Cubic Fe4Ni2C from first principles

The starting structure is that of Mo4Ni2C (Fd-3m), with Mo replaced by Fe.

VASP relaxed the atoms and the lattice in PBE, with PBE PAW potentials (C, Fe_pv, Ni_pv), a 520 eV cutoff, Gaussian smearing of 0.1 eV and 4×4×4 k-points along the computed cell's own vectors. The spins are collinear and spin–orbit coupling is left out, so no moment has an orbital part. An atom's moment is the part within a sphere round it, so the atoms' moments needn't add up to the cell's. In a test, such moments on V to Ni lay typically 0.2 to 0.4 μB from measured ordered moments.

Computing times, on virtual CPUs of a shared Intel Xeon server
Method | k-points | Work | Runs | Total CPU time
PBE (VASP) | 4×4×4 | 1 cell of 28 atoms, relaxed | 2 | 71 min
A total includes any relaxation, mostly from another method's geometry, and further runs for band edges, spin states, other properties or references, whose cells and meshes can differ.

The PBE formation energy is against the pure elements, each relaxed by the same method, and has no fitted corrections. In a test on known compounds, such values lay typically 0.05 eV per atom from measured enthalpies, and over 0.18 in one case of ten.

Net spin moment of the 28-atom cell: PBE gives 41.06 μB
Formation energy: PBE gives 0.076 eV/atom
Volume: PBE gives 10.54 Å³ per atom

In PBE the state given has parallel spins, and no gap or one of under 0.1 eV. Its spins started with sizes of 3 μB on Fe and 1.5 μB on Ni. The crystal was relaxed from a start with parallel spins. No other order was tried, so the true one is left open. The relaxation kept the symmetry of the atoms and their starting spins. Any distortions of under 0.02 Å were then averaged out.

As the formation energy is positive, the crystal is unstable against its elements in this method.

The crystal is cubic, Fd-3m (No. 227, origin choice 1), with a = 10.570 Å. These and the sites are of the conventional cell, and the computed one has 28 atoms.

Element | Site | Position | Spin moment in PBE (μB)
C | 16d | 0.1250, 0.1250, 0.6250 | −0.12
Fe | 16c | 0.1250, 0.1250, 0.1250 | 2.70
Fe | 48f | 0, 0, 0.3144 | 2.16
Ni | 32e | 0.1650, 0.1650, 0.3350 | 0.73